CsHgSb (P63/mmc)

CsHgSb was modelled from KHgSb (P63/mmc) by replacing K by Cs.

Quantum ESPRESSO relaxed the cell in PBEsol, with GBRV 1.5 ultrasoft PBEsol pseudopotentials, cutoffs of 45 Ry for the orbitals and 360 Ry for the density, and Gaussian smearing of 0.02 eV. A copy was also relaxed with the machine-learned potential PET-MAD-S 1.6+D3(BJ) and PBE (VASP).

Computing times, on virtual CPUs of a shared server
Method | k-points | One run
PBEsol (Quantum ESPRESSO) | 6×6×3 | 3.5 min on 1 CPU
PBE (VASP) | 6×6×3 | not given
mBJ (VASP) | 6×6×3 | not given
HSE06 (PySCF) | 3×3×2 | not given
PET-MAD-S 1.6+D3(BJ) | n/a | under 1 s on 1 CPU
One run is the wall time to compute the 6-atom cell from scratch, at fixed geometry with those k-points, plus any analysis of its bands, orbitals and charges, which differs between methods.

Hexagonal, P63/mmc (No. 194), with a = 4.845 Å, c = 11.543 Å
Cs 2a (0, 0, 0)
Sb 2c (1/3, 2/3, 1/4)
Hg 2d (2/3, 1/3, 1/4)

Property | PBEsol | PET-MAD-S 1.6+D3(BJ) | PBE
Formation energy (eV/atom) | −0.398 | −0.470 | −0.392
Volume per atom (Å³) | 39.11 | 39.71 | 42.41
Bulk modulus (GPa) | 24 | 23 | 19
Highest TO phonon at Γ (cm⁻¹) | 134 | 136 | n/a

It has no band gap in PBEsol.

At 0 K, PBEsol finds no imaginary vibration at the zone centre.